Relaxed structures: Hf2TiSe6

Biaxial strain was applied to Hf2TiSe6 in the (11-20) plane. Positive strain is tensile. The atoms and the rest of the lattice relaxed, so that the only stress is the imposed one.

Hf2TiSe6 (P-3m1), +0.8% biaxial strain in the (11-20) plane, relaxed in PBE+D3(BJ) (VASP):
{"group": "C2/m", "cell": {"a": 6.363, "b": 3.637, "c": 18.096, "beta": 90.0}, "sites": [["Hf", "4i", 0, 0, 0.17], ["Se", "4i", 0.1673, 0.5, 0.4178], ["Se", "4i", 0.1675, 0.5, 0.7409], ["Se", "4i", 0.1676, 0.5, 0.0809], ["Ti", "2c", 0, 0, 0.5]]}

Hf2TiSe6 (P-3m1), +1.6% biaxial strain in the (11-20) plane, relaxed in PBE+D3(BJ) (VASP):
{"group": "C2/m", "cell": {"a": 6.414, "b": 3.629, "c": 18.24, "beta": 90.0}, "sites": [["Hf", "4i", 0.0001, 0, 0.83], ["Se", "4i", 0.1678, 0.5, 0.4186], ["Se", "4i", 0.1683, 0.5, 0.7417], ["Se", "4i", 0.1684, 0.5, 0.0817], ["Ti", "2c", 0, 0, 0.5]]}

Hf2TiSe6 (P-3m1), +2.4% biaxial strain in the (11-20) plane, relaxed in PBE+D3(BJ) (VASP):
{"group": "C2/m", "cell": {"a": 6.464, "b": 3.622, "c": 18.383, "beta": 90.0}, "sites": [["Hf", "4i", 0.0001, 0, 0.1701], ["Se", "4i", 0.1684, 0.5, 0.4194], ["Se", "4i", 0.1689, 0.5, 0.7426], ["Se", "4i", 0.1693, 0.5, 0.0826], ["Ti", "2c", 0, 0, 0.5]]}

Hf2TiSe6 (P-3m1), +2.4% biaxial strain in the (11-20) plane, other dimensions held, relaxed in PBE+D3(BJ) (VASP):
{"group": "C2/m", "cell": {"a": 6.464, "b": 3.645, "c": 18.383, "beta": 90.0}, "sites": [["Hf", "4i", 0, 0, 0.1701], ["Se", "4i", 0.168, 0.5, 0.4196], ["Se", "4i", 0.1684, 0.5, 0.7427], ["Se", "4i", 0.1687, 0.5, 0.083], ["Ti", "2c", 0, 0, 0.5]]}
